Relaxed structures: BP

In BP, a fraction x of the P atoms was replaced by As. Every composition used one cell of 8 atoms with 4 of these sites, and the atoms and the lattice relaxed.

B4AsP3 (Cm), relaxed in r2SCAN (VASP):
{"group": "Cm", "cell": {"a": 12.096, "b": 3.232, "c": 5.6, "beta": 117.54}, "sites": [["As", "2a", 0.1869, 0, 0.855], ["B", "2a", 0.0004, 0.5, 0.1663], ["B", "2a", 0.2508, 0, 0.5754], ["B", "2a", 0.2544, 0.5, 0.0967], ["B", "2a", 0.4946, 0.5, 0.662], ["P", "2a", 0.1879, 0.5, 0.353], ["P", "2a", 0.4353, 0, 0.7681], ["P", "2a", 0.4382, 0.5, 0.272]]}

B4AsP3 (Cm), relaxed in PBEsol (VASP):
{"group": "Cm", "cell": {"a": 12.065, "b": 3.225, "c": 5.587, "beta": 117.55}, "sites": [["As", "2a", 0.1868, 0, 0.8549], ["B", "2a", 0.0005, 0.5, 0.1662], ["B", "2a", 0.2507, 0, 0.5751], ["B", "2a", 0.2546, 0.5, 0.0971], ["B", "2a", 0.4944, 0.5, 0.6618], ["P", "2a", 0.1878, 0.5, 0.353], ["P", "2a", 0.4352, 0, 0.7681], ["P", "2a", 0.4384, 0.5, 0.272]]}

B2AsP (Cm), relaxed in r2SCAN (VASP):
{"group": "Cm", "cell": {"a": 12.255, "b": 3.277, "c": 5.678, "beta": 117.53}, "sites": [["As", "2a", 0.1882, 0, 0.8561], ["As", "2a", 0.4352, 0, 0.7667], ["B", "2a", 0.0013, 0.5, 0.1758], ["B", "2a", 0.2454, 0, 0.5691], ["B", "2a", 0.2546, 0.5, 0.0977], ["B", "2a", 0.4989, 0.5, 0.6572], ["P", "2a", 0.186, 0.5, 0.3516], ["P", "2a", 0.4389, 0.5, 0.2742]]}

B2AsP (Cm), relaxed in PBEsol (VASP):
{"group": "Cm", "cell": {"a": 12.224, "b": 3.27, "c": 5.666, "beta": 117.54}, "sites": [["As", "2a", 0.0649, 0.5, 0.2333], ["As", "2a", 0.3117, 0.5, 0.1437], ["B", "2a", 0.0011, 0, 0.3429], ["B", "2a", 0.2451, 0, 0.9016], ["B", "2a", 0.2549, 0.5, 0.4315], ["B", "2a", 0.4987, 0, 0.8241], ["P", "2a", 0.061, 0, 0.7258], ["P", "2a", 0.3141, 0, 0.6486]]}

B2AsP (Cm), relaxed in LDA (Quantum ESPRESSO):
{"group": "Cm", "cell": {"a": 12.151, "b": 3.249, "c": 5.63, "beta": 117.54}, "sites": [["As", "2a", 0.1883, 0, 0.8563], ["As", "2a", 0.435, 0, 0.7667], ["B", "2a", 0.0013, 0.5, 0.176], ["B", "2a", 0.2451, 0, 0.5684], ["B", "2a", 0.2549, 0.5, 0.0985], ["B", "2a", 0.4989, 0.5, 0.657], ["P", "2a", 0.1859, 0.5, 0.3514], ["P", "2a", 0.439, 0.5, 0.2741]]}

B4As3P (Cm), relaxed in r2SCAN (VASP):
{"group": "Cm", "cell": {"a": 12.423, "b": 3.322, "c": 5.755, "beta": 117.56}, "sites": [["As", "2a", 0.1858, 0, 0.5189], ["As", "2a", 0.1888, 0.5, 0.0224], ["As", "2a", 0.4365, 0.5, 0.6048], ["B", "2a", 0.2497, 0.5, 0.4171], ["B", "2a", 0.2555, 0, 0.9213], ["B", "2a", 0.4959, 0.5, 0.3204], ["B", "2a", 0.4992, 0, 0.8415], ["P", "2a", 0.437, 0, 0.102]]}

B4As3P (Cm), relaxed in PBEsol (VASP):
{"group": "Cm", "cell": {"a": 12.393, "b": 3.316, "c": 5.744, "beta": 117.57}, "sites": [["As", "2a", 0.1857, 0, 0.5188], ["As", "2a", 0.1888, 0.5, 0.0223], ["As", "2a", 0.4366, 0.5, 0.6048], ["B", "2a", 0.2496, 0.5, 0.4171], ["B", "2a", 0.2557, 0, 0.9214], ["B", "2a", 0.4957, 0.5, 0.3199], ["B", "2a", 0.4992, 0, 0.8419], ["P", "2a", 0.4371, 0, 0.1021]]}

BAs (P63mc), relaxed in LDA (Quantum ESPRESSO):
{"group": "P6_3mc", "cell": {"a": 3.34, "c": 5.531}, "sites": [["As", "2b", "1/3", "2/3", 0.6259], ["B", "2b", "1/3", "2/3", 0.9999]]}
